Relaxed structures: Nb2AsP

Films of Nb2AsP with (010) faces were cut to different thicknesses. Each has the bulk's composition, and bare surfaces. Indices refer to the conventional cell of the ordered crystal (Cm). On the tetragonal axes of the simpler crystal in which P and As aren't told apart, (010) is of the type {100}. The in-plane lattice was held at the bulk's, and all atoms relaxed.

Nb2AsP (Cm), relaxed in PBE (VASP):
{"group": "Cm", "cell": {"a": 12.073, "b": 3.398, "c": 6.841, "beta": 106.33}, "sites": [["As", "2a", 0.1675, 0.5, 0.5851], ["As", "2a", 0.4185, 0.5, 0.4589], ["Nb", "2a", 0.0007, 0.5, 0.2389], ["Nb", "2a", 0.2469, 0, 0.3639], ["Nb", "2a", 0.2517, 0, 0.8841], ["Nb", "2a", 0.4995, 0, 0.7619], ["P", "2a", 0.1674, 0.5, 0.0821], ["P", "2a", 0.4173, 0.5, 0.9598]]}

The (010) surface of Nb2AsP (Cm), 5.1 Å film, relaxed in PBE (VASP):
24
Lattice="6.8413 0 0 -3.3951 11.5856 0 0 0 16.3977" pbc="T T F"
As 0.016 9.707 6.302
As 1.739 6.797 6.44
Nb 5.156 0.093 6.591
Nb -0.207 2.641 6.586
Nb 3.759 2.811 6.596
P 3.366 9.761 6.581
Nb -1.814 11.534 6.633
P -1.676 6.854 6.679
P -0.038 0.878 8.199
As 3.365 0.889 8.199
As 1.744 3.734 8.199
P 5.233 3.861 8.199
Nb 0.016 5.841 8.199
Nb 3.512 5.784 8.199
Nb 1.677 8.732 8.199
Nb -1.677 8.814 8.199
P -1.676 6.854 9.719
Nb 5.156 0.093 9.806
Nb -0.207 2.641 9.812
Nb 3.759 2.811 9.802
P 3.366 9.761 9.816
Nb -1.814 11.534 9.765
As 1.739 6.797 9.957
As 0.016 9.707 10.096

The (010) surface of Nb2AsP (Cm), 6.8 Å film, relaxed in PBE (VASP):
32
Lattice="6.8413 0 0 -3.3951 11.5856 0 0 0 18.0966" pbc="T T F"
As 1.708 6.845 6.266
As 0.019 9.86 6.328
P -1.705 6.869 6.42
P 3.439 9.889 6.485
Nb 3.59 2.635 6.724
Nb 1.615 0.122 6.794
Nb 5.194 0.155 6.786
Nb -0.099 2.566 6.762
Nb -0.076 5.75 7.949
Nb 3.521 5.734 7.941
Nb -1.715 8.735 8.024
Nb 1.767 8.748 7.989
As 1.73 3.735 8.153
P 5.143 3.736 8.267
P -0.015 0.911 8.509
As 3.42 0.884 8.504
P -1.712 6.704 9.588
As 1.723 6.677 9.593
P 3.446 9.528 9.83
As 0.032 9.528 9.944
Nb -0.017 2.942 10.073
Nb 3.465 2.955 10.108
Nb -1.774 11.543 10.147
Nb 1.823 11.527 10.155
Nb -0.083 5.914 11.302
Nb 3.496 5.948 11.311
Nb -1.797 8.359 11.335
Nb 1.893 8.427 11.373
P 5.136 4.096 11.611
P -0.008 1.076 11.677
As 3.406 1.052 11.831
As 1.716 4.067 11.768

The (010) surface of Nb2AsP (Cm), 8.5 Å film, relaxed in PBE (VASP):
40
Lattice="6.8413 0 0 -3.3951 11.5856 0 0 0 19.7955" pbc="T T F"
As 1.724 6.765 6.379
As 0.022 9.785 6.425
P 3.398 9.788 6.532
Nb 5.198 0.123 6.611
Nb -0.245 2.677 6.639
Nb 3.815 2.799 6.576
P -1.694 6.802 6.573
Nb -1.825 11.567 6.625
As 1.744 3.827 7.999
Nb -1.772 8.698 8.136
Nb 1.78 8.676 8.092
As 3.395 0.928 8.232
Nb -0.061 5.819 8.165
Nb 3.525 5.812 8.19
P -0.023 0.935 8.288
P 5.165 3.849 8.317
Nb 0.038 2.881 9.898
Nb 3.438 2.94 9.898
As 1.738 6.738 9.898
P -1.696 6.79 9.898
As 0.017 9.579 9.898
P 3.416 9.584 9.898
Nb -1.785 11.54 9.898
Nb 1.796 11.522 9.898
P -0.023 0.935 11.507
P 5.165 3.849 11.479
As 3.395 0.928 11.563
Nb -0.061 5.819 11.63
Nb 3.525 5.812 11.606
Nb -1.772 8.698 11.66
Nb 1.78 8.676 11.703
As 1.744 3.827 11.796
Nb 5.198 0.123 13.184
Nb -0.245 2.677 13.157
Nb 3.815 2.799 13.219
P -1.694 6.802 13.222
Nb -1.825 11.567 13.17
P 3.398 9.788 13.264
As 1.724 6.765 13.417
As 0.022 9.785 13.371
